Relaxed structures: SrAl2Si2

In SrAl2Si2, one Si atom in 12 was replaced by Ga or In. All runs used one cell of 30 atoms, in which the atoms and the lattice relaxed.

Ga substituting for Si in SrAl2Si2 (P-3m1), 1 in 12, relaxed in PBEsol (VASP) (doubtful):
{"group": "P31m", "cell": {"a": 7.231, "c": 14.747}, "sites": [["Al", "1a", 0, 0, 0.1889], ["Al", "1a", 0, 0, 0.6864], ["Al", "2b", "1/3", "2/3", 0.1877], ["Al", "2b", "1/3", "2/3", 0.6872], ["Al", "3c", 0, 0.6662, 0.813], ["Al", "3c", 0, 0.6672, 0.3125], ["Ga", "1a", 0, 0, 0.3682], ["Si", "1a", 0, 0, 0.8623], ["Si", "2b", "1/3", "2/3", 0.3621], ["Si", "2b", "1/3", "2/3", 0.8631], ["Si", "3c", 0, 0.6665, 0.6373], ["Si", "3c", 0, 0.6669, 0.1359], ["Sr", "3c", 0, 0.3321, 0.9992], ["Sr", "3c", 0, 0.3349, 0.5001]]}

In substituting for Si in SrAl2Si2 (P-3m1), 1 in 12, relaxed in PBEsol (VASP):
{"group": "P31m", "cell": {"a": 7.267, "c": 14.806}, "sites": [["Al", "1a", 0, 0, 0.1822], ["Al", "1a", 0, 0, 0.6874], ["Al", "2b", "1/3", "2/3", 0.1864], ["Al", "2b", "1/3", "2/3", 0.6886], ["Al", "3c", 0, 0.6526, 0.3089], ["Al", "3c", 0, 0.6662, 0.8144], ["In", "1a", 0, 0, 0.3699], ["Si", "1a", 0, 0, 0.8625], ["Si", "2b", "1/3", "2/3", 0.362], ["Si", "2b", "1/3", "2/3", 0.8632], ["Si", "3c", 0, 0.6656, 0.1342], ["Si", "3c", 0, 0.6678, 0.6396], ["Sr", "3c", 0, 0.3318, 0.9978], ["Sr", "3c", 0, 0.3425, 0.5043]]}
